Relaxed structures: Rb2N3I

In Rb2N3I, one N atom in 12 (5-fold site) was replaced by Ge, As or Se. All runs used one cell of 24 atoms, in which the atoms and the lattice relaxed.

Rb2N3I (P4/mbm), relaxed in r2SCAN0:
{"group": "P4/mbm", "cell": {"a": 6.27, "c": 8.036}, "sites": [["I", "2d", 0, 0.5, 0], ["N", "2c", 0, 0.5, 0.5], ["N", "4h", 0.1312, 0.6312, 0.5], ["Rb", "4e", 0, 0, 0.2641]]}

Ge substituting for N (5-fold site) in Rb2N3I (P4/mbm), 1 in 12, spin-polarized, relaxed in HSE06:
24
Lattice="-6.621 6.621 0 -6.4587 -6.4587 0 -0.0812 6.5399 8.2357" pbc="T T T"
I -6.424 -3.114 0.05
I -3.233 0.078 0.033
Rb -6.624 0.326 2.076
Rb -9.606 3.307 2.076
Rb -3.316 3.368 2.177
Rb -6.563 6.616 2.177
Ge -5.537 -2.227 4.118
N -3.245 0.065 4.118
N -4.075 0.89 4.118
N -1.174 2.136 4.118
N -7.391 2.541 4.118
N -0.356 2.955 4.118
N -6.562 3.369 4.118
N -5.737 4.195 4.118
N -2.618 5.659 4.118
N -9.042 5.857 4.118
N -3.447 6.484 4.118
N -4.272 7.313 4.118
Rb -3.316 3.368 6.059
Rb -6.563 6.616 6.059
Rb -6.624 0.326 6.16
Rb -9.606 3.307 6.16
I -9.854 6.699 8.202
I -6.587 9.966 8.186

Ge substituting for N (5-fold site) in Rb2N3I (P4/mbm), 1 in 12, spin-polarized, relaxed in PBEsol:
24
Lattice="-6.3468 6.3468 0 -6.2704 -6.2704 0 -0.0382 6.3086 8.1988" pbc="T T T"
I -3.117 0.057 0.04
I -6.239 3.282 0.031
Rb -6.35 0.261 2.028
Rb -9.259 3.17 2.028
Rb -3.139 3.239 2.156
Rb -6.282 6.381 2.156
Ge -5.419 -2.245 4.099
N -8.612 -0.765 4.099
N -3.234 -0.06 4.099
N -9.447 0.073 4.099
N -4.074 0.77 4.099
N -10.285 0.909 4.099
N -1.257 1.916 4.099
N -7.111 2.409 4.099
N -0.422 2.752 4.099
N -6.275 3.245 4.099
N -5.439 4.081 4.099
N -8.75 5.446 4.099
Rb -3.139 3.239 6.043
Rb -6.282 6.381 6.043
Rb -6.35 0.261 6.171
Rb -9.259 3.17 6.171
I -6.239 3.282 8.167
I -9.464 6.403 8.159

Ge substituting for N (5-fold site) in Rb2N3I (P4/mbm), 1 in 12, spin-polarized, relaxed in r2SCAN:
24
Lattice="-6.5687 6.5687 0 -6.3868 -6.3868 0 -0.091 6.4778 8.0786" pbc="T T T"
I -6.336 -3.051 0.062
I -3.192 0.092 0.052
Rb -6.542 0.341 2.041
Rb -9.513 3.311 2.041
Rb -3.257 3.354 2.141
Rb -6.499 6.596 2.141
Ge -5.574 -2.29 4.039
N -3.29 -0.005 4.039
N -4.124 0.825 4.039
N -1.283 2.001 4.039
N -7.301 2.552 4.039
N -0.453 2.832 4.039
N -6.468 3.385 4.039
N -5.636 4.217 4.039
N -9.028 5.729 4.039
N -2.52 5.667 4.039
N -3.356 6.497 4.039
N -4.186 7.333 4.039
Rb -3.257 3.354 5.937
Rb -6.499 6.596 5.937
Rb -6.542 0.341 6.038
Rb -9.513 3.311 6.038
I -9.761 6.661 8.026
I -6.518 9.904 8.017

Ge substituting for N (5-fold site) in Rb2N3I (P4/mbm), 1 in 12, spin-polarized, relaxed in r2SCAN+D3(BJ)-ATM:
24
Lattice="-6.5254 6.5254 0 -6.347 -6.347 0 -0.0892 6.4362 7.9852" pbc="T T T"
I -6.294 -3.031 0.07
I -3.179 0.083 0.058
Rb -6.501 0.338 2.011
Rb -9.45 3.287 2.011
Rb -3.235 3.33 2.111
Rb -6.458 6.553 2.111
Ge -5.539 -2.277 3.993
N -3.272 -0.009 3.993
N -4.106 0.821 3.993
N -1.285 1.978 3.993
N -7.254 2.534 3.993
N -0.454 2.808 3.993
N -6.421 3.367 3.993
N -5.59 4.199 3.993
N -2.489 5.634 3.993
N -8.967 5.682 3.993
N -3.324 6.464 3.993
N -4.154 7.299 3.993
Rb -3.235 3.33 5.874
Rb -6.458 6.553 5.874
Rb -6.501 0.338 5.974
Rb -9.45 3.287 5.974
I -9.705 6.609 7.927
I -6.472 9.842 7.915

Ge substituting for N (5-fold site) in Rb2N3I (P4/mbm), 1 in 12, spin-polarized, relaxed in r2SCAN0:
24
Lattice="-6.5537 6.5537 0 -6.3678 -6.3678 0 -0.0929 6.4608 8.07" pbc="T T T"
I -6.324 -3.047 0.049
I -3.192 0.085 0.052
Rb -6.53 0.342 2.039
Rb -9.489 3.301 2.039
Rb -3.258 3.346 2.136
Rb -6.485 6.573 2.136
Ge -5.546 -2.269 4.035
N -3.264 0.013 4.035
N -4.089 0.834 4.035
N -1.255 2.022 4.035
N -7.281 2.55 4.035
N -0.436 2.841 4.035
N -6.456 3.374 4.035
N -5.634 4.196 4.035
N -2.536 5.648 4.035
N -8.997 5.741 4.035
N -3.361 6.469 4.035
N -4.182 7.295 4.035
Rb -3.257 3.346 5.934
Rb -6.485 6.573 5.934
Rb -6.53 0.342 6.031
Rb -9.489 3.301 6.031
I -9.746 6.639 8.018
I -6.51 9.875 8.021

As substituting for N (5-fold site) in Rb2N3I (P4/mbm), 1 in 12, relaxed in HSE06:
24
Lattice="-6.5509 6.5509 0 -6.4305 -6.4305 0 -0.0602 6.4907 8.3539" pbc="T T T"
I -6.454 -3.178 0
I -3.263 0.012 0.036
I -6.514 3.312 0
Rb -6.628 0.23 2.079
Rb -9.596 3.198 2.079
Rb -3.336 3.306 2.195
Rb -6.52 6.49 2.195
As -5.365 -2.09 4.177
N -3.117 0.158 4.177
N -3.946 0.984 4.177
N -0.98 2.296 4.177
N -7.365 2.461 4.177
N -0.172 3.104 4.177
N -6.537 3.289 4.177
N -5.711 4.115 4.177
N -2.583 5.589 4.177
N -8.843 5.88 4.177
N -3.412 6.415 4.177
N -4.238 7.243 4.177
Rb -3.336 3.306 6.159
Rb -6.52 6.49 6.159
Rb -6.628 0.23 6.275
Rb -9.596 3.198 6.275
I -9.814 6.563 8.318

As substituting for N (5-fold site) in Rb2N3I (P4/mbm), 1 in 12, relaxed in PBEsol:
24
Lattice="-6.4173 6.4173 0 -6.2689 -6.2689 0 -0.0742 6.3431 8.1114" pbc="T T T"
I -6.267 -3.058 0.022
I -3.179 0.029 0.065
Rb -6.461 0.262 2.018
Rb -9.364 3.165 2.018
Rb -3.226 3.241 2.135
Rb -6.385 6.4 2.135
As -5.287 -2.079 4.056
N -3.132 0.077 4.056
N -3.973 0.908 4.056
N -1.071 2.137 4.056
N -7.203 2.423 4.056
N -0.245 2.963 4.056
N -6.367 3.259 4.056
N -5.532 4.094 4.056
N -2.462 5.491 4.056
N -8.718 5.653 4.056
N -3.3 6.326 4.056
N -4.135 7.164 4.056
Rb -3.226 3.241 5.977
Rb -6.385 6.4 5.977
Rb -6.461 0.262 6.094
Rb -9.364 3.165 6.094
I -9.597 6.447 8.047
I -6.415 9.628 8.089

As substituting for N (5-fold site) in Rb2N3I (P4/mbm), 1 in 12, relaxed in r2SCAN:
24
Lattice="-6.4916 6.4916 0 -6.345 -6.345 0 -0.0733 6.4183 8.2069" pbc="T T T"
I -6.341 -3.095 0.009
I -3.208 0.038 0.059
Rb -6.523 0.269 2.053
Rb -9.468 3.215 2.053
Rb -3.263 3.284 2.163
Rb -6.453 6.475 2.163
As -5.398 -2.152 4.103
N -3.178 0.067 4.103
N -4.014 0.897 4.103
N -1.098 2.148 4.103
N -7.267 2.47 4.103
N -0.277 2.969 4.103
N -6.434 3.303 4.103
N -5.602 4.135 4.103
N -2.495 5.576 4.103
N -8.84 5.723 4.103
N -3.331 6.407 4.103
N -4.161 7.242 4.103
Rb -3.263 3.284 6.044
Rb -6.453 6.475 6.044
Rb -6.523 0.269 6.154
Rb -9.468 3.215 6.154
I -9.7 6.53 8.148
I -6.487 9.742 8.198

As substituting for N (5-fold site) in Rb2N3I (P4/mbm), 1 in 12, relaxed in r2SCAN+D3(BJ)-ATM:
24
Lattice="-6.4488 6.4488 0 -6.2995 -6.2995 0 -0.0746 6.3741 8.1163" pbc="T T T"
I -6.291 -3.067 0.018
I -3.188 0.036 0.066
Rb -6.478 0.272 2.026
Rb -9.402 3.195 2.026
Rb -3.237 3.263 2.133
Rb -6.41 6.436 2.133
As -5.366 -2.141 4.058
N -3.167 0.058 4.058
N -4.002 0.887 4.058
N -1.11 2.115 4.058
N -7.218 2.456 4.058
N -0.288 2.936 4.058
N -6.385 3.288 4.058
N -5.553 4.12 4.058
N -2.464 5.544 4.058
N -8.786 5.671 4.058
N -3.299 6.374 4.058
N -4.129 7.209 4.058
Rb -3.237 3.263 5.983
Rb -6.41 6.436 5.983
Rb -6.478 0.272 6.091
Rb -9.402 3.195 6.091
I -9.637 6.485 8.051
I -6.441 9.681 8.098

As substituting for N (5-fold site) in Rb2N3I (P4/mbm), 1 in 12, relaxed in r2SCAN0:
24
Lattice="-6.4802 6.4802 0 -6.332 -6.332 0 -0.0741 6.4061 8.194" pbc="T T T"
I -6.339 -3.099 0.012
I -3.209 0.031 0.06
Rb -6.521 0.264 2.049
Rb -9.457 3.199 2.049
Rb -3.273 3.278 2.153
Rb -6.442 6.448 2.153
As -5.362 -2.122 4.097
N -3.141 0.099 4.097
N -3.967 0.92 4.097
N -1.061 2.179 4.097
N -7.253 2.467 4.097
N -0.254 2.986 4.097
N -6.43 3.291 4.097
N -5.607 4.113 4.097
N -2.517 5.556 4.097
N -8.801 5.753 4.097
N -3.343 6.378 4.097
N -4.164 7.203 4.097
Rb -3.273 3.278 6.041
Rb -6.442 6.448 6.041
Rb -6.521 0.264 6.145
Rb -9.457 3.199 6.145
I -9.69 6.511 8.134
I -6.487 9.714 8.182

Se substituting for N (5-fold site) in Rb2N3I (P4/mbm), 1 in 12, spin-polarized, relaxed in HSE06:
24
Lattice="-6.537 6.537 0 -6.4414 -6.4414 0 -0.0478 6.4892 8.2711" pbc="T T T"
I -6.427 -3.159 0.008
I -3.239 0.03 0.034
Rb -6.586 0.238 2.074
Rb -9.567 3.219 2.074
Rb -3.287 3.296 2.206
Rb -6.509 6.519 2.206
Se -5.446 -2.178 4.136
N -3.23 0.038 4.136
N -4.06 0.864 4.136
N -1.092 2.176 4.136
N -7.322 2.483 4.136
N -0.257 3.011 4.136
N -6.495 3.31 4.136
N -5.669 4.137 4.136
N -8.942 5.746 4.136
N -2.499 5.652 4.136
N -3.328 6.477 4.136
N -4.154 7.306 4.136
Rb -3.287 3.296 6.065
Rb -6.509 6.519 6.065
Rb -6.586 0.238 6.197
Rb -9.567 3.219 6.197
I -9.776 6.567 8.237
I -6.523 9.82 8.264

Se substituting for N (5-fold site) in Rb2N3I (P4/mbm), 1 in 12, spin-polarized, relaxed in PBEsol:
24
Lattice="-6.3612 6.3612 0 -6.2549 -6.2549 0 -0.0531 6.3081 8.1269" pbc="T T T"
I -6.226 -3.046 0.036
I -3.156 0.025 0.044
Rb -6.402 0.244 2.013
Rb -9.298 3.14 2.013
Rb -3.174 3.199 2.14
Rb -6.343 6.368 2.14
Se -5.281 -2.1 4.063
N -3.166 0.015 4.063
N -4.006 0.847 4.063
N -1.115 2.066 4.063
N -7.147 2.395 4.063
N -0.268 2.913 4.063
N -6.31 3.232 4.063
N -5.475 4.067 4.063
N -8.695 5.536 4.063
N -2.387 5.482 4.063
N -3.226 6.316 4.063
N -4.06 7.154 4.063
Rb -3.174 3.199 5.986
Rb -6.343 6.368 5.986
Rb -6.402 0.244 6.113
Rb -9.298 3.14 6.113
I -9.517 6.386 8.083
I -6.333 9.571 8.09

Se substituting for N (5-fold site) in Rb2N3I (P4/mbm), 1 in 12, spin-polarized, relaxed in r2SCAN:
24
Lattice="-6.4823 6.4823 0 -6.3741 -6.3741 0 -0.0541 6.4282 8.138" pbc="T T T"
I -6.35 -3.109 0.028
I -3.21 0.032 0.055
Rb -6.522 0.256 2.039
Rb -9.468 3.202 2.039
Rb -3.243 3.273 2.169
Rb -6.451 6.48 2.169
Se -5.424 -2.182 4.069
N -3.233 0.008 4.069
N -4.069 0.839 4.069
N -1.139 2.102 4.069
N -7.254 2.469 4.069
N -0.296 2.946 4.069
N -6.421 3.302 4.069
N -5.589 4.134 4.069
N -2.442 5.615 4.069
N -8.885 5.655 4.069
N -3.277 6.446 4.069
N -4.108 7.281 4.069
Rb -3.243 3.273 5.969
Rb -6.451 6.48 5.969
Rb -6.522 0.256 6.099
Rb -9.468 3.202 6.099
I -9.692 6.514 8.083
I -6.458 9.748 8.11

Se substituting for N (5-fold site) in Rb2N3I (P4/mbm), 1 in 12, spin-polarized, relaxed in r2SCAN+D3(BJ)-ATM:
24
Lattice="-6.4391 6.4391 0 -6.3335 -6.3335 0 -0.0528 6.3863 8.049" pbc="T T T"
I -6.306 -3.086 0.037
I -3.193 0.026 0.063
Rb -6.483 0.254 2.01
Rb -9.405 3.176 2.01
Rb -3.221 3.253 2.138
Rb -6.406 6.438 2.138
Se -5.388 -2.168 4.024
N -3.214 0.006 4.024
N -4.049 0.836 4.024
N -1.142 2.077 4.024
N -7.208 2.451 4.024
N -0.299 2.921 4.024
N -6.376 3.283 4.024
N -5.544 4.115 4.024
N -8.823 5.609 4.024
N -2.415 5.579 4.024
N -3.249 6.409 4.024
N -4.08 7.244 4.024
Rb -3.221 3.253 5.911
Rb -6.406 6.438 5.911
Rb -6.483 0.254 6.039
Rb -9.405 3.176 6.039
I -9.632 6.466 7.986
I -6.412 9.686 8.012

Se substituting for N (5-fold site) in Rb2N3I (P4/mbm), 1 in 12, spin-polarized, relaxed in r2SCAN0:
24
Lattice="-6.4638 6.4638 0 -6.3598 -6.3598 0 -0.052 6.4118 8.1215" pbc="T T T"
I -6.339 -3.107 0.029
I -3.203 0.029 0.056
Rb -6.508 0.249 2.036
Rb -9.447 3.188 2.036
Rb -3.241 3.265 2.161
Rb -6.431 6.455 2.161
Se -5.4 -2.168 4.061
N -3.209 0.023 4.061
N -4.036 0.843 4.061
N -1.121 2.111 4.061
N -7.231 2.464 4.061
N -0.289 2.943 4.061
N -6.408 3.288 4.061
N -5.585 4.111 4.061
N -2.45 5.598 4.061
N -8.852 5.66 4.061
N -3.276 6.42 4.061
N -4.098 7.245 4.061
Rb -3.241 3.265 5.96
Rb -6.431 6.455 5.96
Rb -6.508 0.249 6.086
Rb -9.447 3.188 6.086
I -9.667 6.493 8.065
I -6.443 9.716 8.093
